Relaxed structures: Pb4SSe3

One point defect at a time was put into Pb4SSe3: Se interstitial; Cu interstitial. The perfect cell has 32 atoms. Its lattice was held, and the atoms relaxed.

A neutral Se interstitial in Pb4SSe3 (Pmm2), 32-atom cell, relaxed in r2SCAN+rVV10:
33
Lattice="8.605 0 6.1176 -8.605 0 6.1176 0 -8.6079 -6.1176" pbc="T T T"
Pb 2.348 -6.411 -1.484
Pb -2.133 -6.386 -1.354
Se 0.097 -4.383 -1.435
Pb 0.199 -0.065 1.342
Se -6.393 -6.514 1.63
Se 6.507 -6.455 1.577
Pb 0.079 -4.386 1.611
Pb 4.374 -4.413 1.619
Pb -4.231 -4.325 1.619
Se -2.098 -2.283 1.577
Se 2.212 -2.224 1.629
Se -2.097 -6.538 1.658
Se 2.26 -6.539 1.65
S -0.926 -0.065 3.82
Pb 2.347 -2.327 4.633
Pb -2.109 -6.592 4.721
Pb 2.267 -6.609 4.655
Se 0.096 -4.355 4.682
Se 4.367 -4.413 4.667
Se -4.24 -4.323 4.667
Pb -6.336 -2.131 4.655
Pb 6.495 -2.147 4.721
Pb -2.133 -2.352 4.763
S -4.327 -0.065 4.792
S 4.444 -0.065 4.782
Se 0.689 -0.065 5.281
Pb 0.079 -4.352 7.729
Pb -4.242 -0.065 7.68
Pb 4.413 -0.065 7.702
Se -2.097 -2.2 7.775
Se 2.26 -2.199 7.768
Pb -0.029 -0.065 8.049
S 0.012 -0.062 10.807

A neutral Se interstitial in Pb4SSe3 (Pmm2), 32-atom cell, relaxed in rVV10:
33
Lattice="8.7345 0 6.2168 -8.7345 0 6.2168 0 -8.7585 -6.2168" pbc="T T T"
Pb 2.378 -6.505 -1.528
Se 0.091 -4.456 -1.46
Pb -2.174 -6.506 -1.381
Pb 0.188 -0.066 1.374
Se -6.487 -6.631 1.65
Se 6.6 -6.589 1.616
Pb 0.075 -4.459 1.639
Pb 4.437 -4.497 1.645
Pb -4.298 -4.394 1.645
Se -2.135 -2.301 1.615
Se 2.248 -2.26 1.65
Se -2.132 -6.645 1.686
Se 2.279 -6.647 1.676
S -0.903 -0.066 3.926
Pb 2.302 -6.727 4.725
Se 4.443 -4.483 4.749
Se -4.29 -4.41 4.749
Pb 2.378 -2.386 4.689
Pb -6.435 -2.162 4.725
Pb -2.147 -6.713 4.797
Se 0.092 -4.434 4.757
Pb -2.174 -2.384 4.836
Pb 6.59 -2.176 4.797
S -4.385 -0.066 4.831
S 4.512 -0.066 4.821
Se 0.76 -0.066 5.393
Pb -4.306 -0.066 7.817
Pb 4.463 -0.066 7.831
Pb 0.075 -4.431 7.856
Se -2.132 -2.246 7.903
Se 2.279 -2.243 7.893
Pb -0.046 -0.066 8.183
S 0.038 -0.069 10.99

A neutral Cu interstitial in Pb4SSe3 (Pmm2), 32-atom cell, relaxed in r2SCAN+rVV10:
{"group": "Fmm2", "cell": {"a": 17.21, "b": 17.216, "c": 12.235}, "sites": [["Cu", "4a", 0, 0, 0.1314], ["Pb", "8c", 0, 0.1244, 0.7543], ["Pb", "8c", 0, 0.1428, 0.2629], ["Pb", "8d", 0.1218, 0, 0.4962], ["Pb", "8d", 0.1383, 0, 0.9878], ["Pb", "16e", 0.1243, 0.2464, 0.0066], ["Pb", "16e", 0.247, 0.1297, 0.247], ["S", "16e", 0.1268, 0.2467, 0.7478], ["Se", "8c", 0, 0.1183, 0.0066], ["Se", "8c", 0, 0.1276, 0.5061], ["Se", "8d", 0.1206, 0, 0.2438], ["Se", "8d", 0.1266, 0, 0.7436], ["Se", "16e", 0.2455, 0.1277, 0.4963]]}

A neutral Cu interstitial in Pb4SSe3 (Pmm2), 32-atom cell, relaxed in rVV10:
{"group": "Fmm2", "cell": {"a": 17.469, "b": 17.517, "c": 12.434}, "sites": [["Cu", "4a", 0, 0, 0.1333], ["Pb", "8c", 0, 0.1245, 0.7538], ["Pb", "8c", 0, 0.1433, 0.2625], ["Pb", "8d", 0.122, 0, 0.496], ["Pb", "8d", 0.1379, 0, 0.9875], ["Pb", "16e", 0.1244, 0.2465, 0.0054], ["Pb", "16e", 0.2471, 0.1299, 0.247], ["S", "16e", 0.1264, 0.2467, 0.7493], ["Se", "8c", 0, 0.1191, 0.0055], ["Se", "8c", 0, 0.1274, 0.5053], ["Se", "8d", 0.1217, 0, 0.2446], ["Se", "8d", 0.127, 0, 0.7438], ["Se", "16e", 0.2458, 0.1277, 0.4967]]}
